Relaxed structures: HfVF6

In HfVF6, every V atom was replaced by Nb or Ta. Each began in the structure of HfVF6, and the atoms and the lattice relaxed within its symmetry.

HfVF6 (Fm-3m), spin-polarized, relaxed in TPSS (VASP):
{"group": "Fm-3m", "cell": {"a": 8.138}, "sites": [["F", "24e", 0, 0, 0.2461], ["Hf", "4a", 0, 0, 0], ["V", "4b", 0, 0, 0.5]]}

HfVF6 (Fm-3m), spin-polarized, relaxed in WC (SIESTA):
{"group": "Fm-3m", "cell": {"a": 8.058}, "sites": [["F", "24e", 0, 0, 0.2475], ["Hf", "4a", 0, 0, 0], ["V", "4b", 0, 0, 0.5]]}

HfTaF6 (Fm-3m), unstable to distortion according to a learned potential, relaxed in PBEsol (VASP) (doubtful: two programs disagree under PBEsol):
{"group": "Fm-3m", "cell": {"a": 8.21}, "sites": [["F", "24e", 0, 0, 0.248], ["Hf", "4a", 0, 0, 0], ["Ta", "4b", 0, 0, 0.5]]}

HfTaF6 (Fm-3m), unstable to distortion according to a learned potential, relaxed in TPSS (VASP) (doubtful: a missing or small moment may come from starting with too little spin, or none):
{"group": "Fm-3m", "cell": {"a": 8.28}, "sites": [["F", "24e", 0, 0, 0.2474], ["Hf", "4a", 0, 0, 0], ["Ta", "4b", 0, 0, 0.5]]}

HfTaF6 (Fm-3m), unstable to distortion according to a learned potential, relaxed in WC (SIESTA) (doubtful: a missing or small moment may come from starting with too little spin, or none):
{"group": "Fm-3m", "cell": {"a": 8.208}, "sites": [["F", "24e", 0, 0, 0.2487], ["Hf", "4a", 0, 0, 0], ["Ta", "4b", 0, 0, 0.5]]}

HfTaF6 (Fm-3m), held on the lattice of HfVF6, relaxed in r2SCAN (VASP) (doubtful: a missing or small moment may come from starting with too little spin, or none):
{"group": "Fm-3m", "cell": {"a": 8.106}, "sites": [["F", "24e", 0, 0, 0.2472], ["Hf", "4a", 0, 0, 0], ["Ta", "4b", 0, 0, 0.5]]}

HfTaF6 (Fm-3m), held on the lattice of HfVF6, relaxed in PBEsol (VASP) (doubtful: a missing or small moment may come from starting with too little spin, or none):
{"group": "Fm-3m", "cell": {"a": 8.06}, "sites": [["F", "24e", 0, 0, 0.2485], ["Hf", "4a", 0, 0, 0], ["Ta", "4b", 0, 0, 0.5]]}

HfTaF6 (Fm-3m), held on the lattice of HfVF6, relaxed in WC (SIESTA) (doubtful: a missing or small moment may come from starting with too little spin, or none):
{"group": "Fm-3m", "cell": {"a": 8.057}, "sites": [["F", "24e", 0, 0, 0.2492], ["Hf", "4a", 0, 0, 0], ["Ta", "4b", 0, 0, 0.5]]}
